Relaxed structures: Pb2SnHgTe4

In Pb2SnHgTe4, every Sn atom was replaced by Mg, Zn or Ge. Each began in the structure of Pb2SnHgTe4, and the atoms and the lattice relaxed within its symmetry.

Pb2SnHgTe4 (Cmmm), unstable to distortion according to a learned potential, relaxed in PBEsol (VASP):
{"group": "Cmmm", "cell": {"a": 8.87, "b": 12.704, "c": 4.444}, "sites": [["Hg", "2d", 0, 0, 0.5], ["Pb", "4e", 0.25, 0.25, 0], ["Sn", "2c", 0, 0.5, 0.5], ["Te", "4g", 0.2457, 0, 0], ["Te", "4j", 0, 0.2518, 0.5]]}

Pb2MgHgTe4 (Cmmm), unstable to distortion according to a learned potential, relaxed in PBEsol (VASP):
{"group": "Cmmm", "cell": {"a": 8.803, "b": 12.494, "c": 4.408}, "sites": [["Hg", "2d", 0, 0, 0.5], ["Mg", "2c", 0, 0.5, 0.5], ["Pb", "4e", 0.25, 0.25, 0], ["Te", "4g", 0.2489, 0.5, 0], ["Te", "4j", 0, 0.2634, 0.5]]}

Pb2ZnHgTe4 (Cmmm), unstable to distortion according to a learned potential, relaxed in PBEsol (VASP):
{"group": "Cmmm", "cell": {"a": 8.856, "b": 12.552, "c": 4.395}, "sites": [["Hg", "2d", 0, 0, 0.5], ["Pb", "4e", 0.25, 0.25, 0], ["Te", "4g", 0.2295, 0, 0], ["Te", "4j", 0, 0.2932, 0.5], ["Zn", "2c", 0, 0.5, 0.5]]}

Pb2GeHgTe4 (Cmmm), unstable to distortion according to a learned potential, relaxed in PBEsol (VASP):
{"group": "Cmmm", "cell": {"a": 8.729, "b": 12.539, "c": 4.405}, "sites": [["Ge", "2c", 0, 0.5, 0.5], ["Hg", "2d", 0, 0, 0.5], ["Pb", "4e", 0.25, 0.25, 0], ["Te", "4g", 0.2425, 0.5, 0], ["Te", "4j", 0, 0.2591, 0.5]]}

Pb2GeHgTe4 (Cmmm), held on the lattice of Pb2SnHgTe4, relaxed in r2SCAN (VASP):
{"group": "Cmmm", "cell": {"a": 8.99, "b": 12.929, "c": 4.501}, "sites": [["Ge", "2c", 0, 0.5, 0.5], ["Hg", "2d", 0, 0, 0.5], ["Pb", "4e", 0.25, 0.25, 0], ["Te", "4g", 0.2431, 0.5, 0], ["Te", "4j", 0, 0.263, 0.5]]}

Pb2GeHgTe4 (Cmmm), held on the lattice of Pb2SnHgTe4, relaxed in PBEsol (VASP):
{"group": "Cmmm", "cell": {"a": 8.87, "b": 12.704, "c": 4.444}, "sites": [["Ge", "2c", 0, 0.5, 0.5], ["Hg", "2d", 0, 0, 0.5], ["Pb", "4e", 0.25, 0.25, 0], ["Te", "4g", 0.2421, 0.5, 0], ["Te", "4j", 0, 0.2604, 0.5]]}
